Trigonal Sc3HfCu8 from first principles

This crystal was derived from Sc3ZrIr8 (R3m; itself made from ScIr2 by substitution) by replacing Zr by Hf, then replacing Ir by Cu.

Structure relaxed by r2SCAN in our DFT code. Also run on that structure: PBE+rVV10L (VASP). Relaxed separately: LDA (our DFT code) and the machine-learned potential PET-OMat-S.

Computing times, on virtual CPUs of a shared Intel Xeon (Granite Rapids) server
Method | k-points | One run
r2SCAN (our DFT code) | 7×7×7 | 2.4 min on 4 CPUs
r2SCAN (VASP) | 7×7×7 | not given
LDA (our DFT code) | 7×7×7 | 2.1 min on 2 CPUs
PBE+rVV10L (VASP) | 7×7×7 | not given
r2SCAN+SOC (our DFT code) | 7×7×7 | 15 min on 4 CPUs
PET-OMat-S | n/a | under 1 s on 1 CPU
One run is the wall time to compute the 12-atom cell from scratch, at fixed geometry with those k-points, plus any analysis of its bands, orbitals and charges, which differs between methods.

The density of states is a broadened average over interpolated bands, and can be 20% or more from the value at the Fermi level itself.

The crystal is trigonal (R3m). Its primitive cell in extended XYZ format, in Å:
12
Lattice="-4.9885 0 0 2.4943 -4.3202 0 2.4943 1.4401 8.1963" pbc="T T T"
Sc 0 -2.88 5.276
Sc 0 0 0.156
Sc -2.494 -1.44 0.878
Hf -2.494 -1.44 3.922
Cu -1.235 -3.593 2.58
Cu 0 -1.455 2.58
Cu 1.235 -3.593 2.58
Cu 0 -2.88 0.509
Cu -1.26 -0.728 6.646
Cu 2.494 -2.865 6.646
Cu 1.26 -0.728 6.646
Cu 0 0 4.614

Property | Method and value
Formation energy (eV/atom) | r2SCAN gives −0.185, LDA gives −0.190, PET-OMat-S gives −0.174
Volume per atom (Å³) | r2SCAN gives 14.72, LDA gives 13.90, PET-OMat-S gives 15.02
Bulk modulus (GPa) | PET-OMat-S gives 108
Density of states within 0.4 eV of E_F (states/eV per atom) | r2SCAN gives 0.75, LDA gives 0.86, PBE+rVV10L gives 0.89

It has no band gap in r2SCAN, and the states at the Fermi level are mainly Sc d and Cu d.

At 0 K, PET-OMat-S finds no imaginary vibration in a supercell of 48 atoms.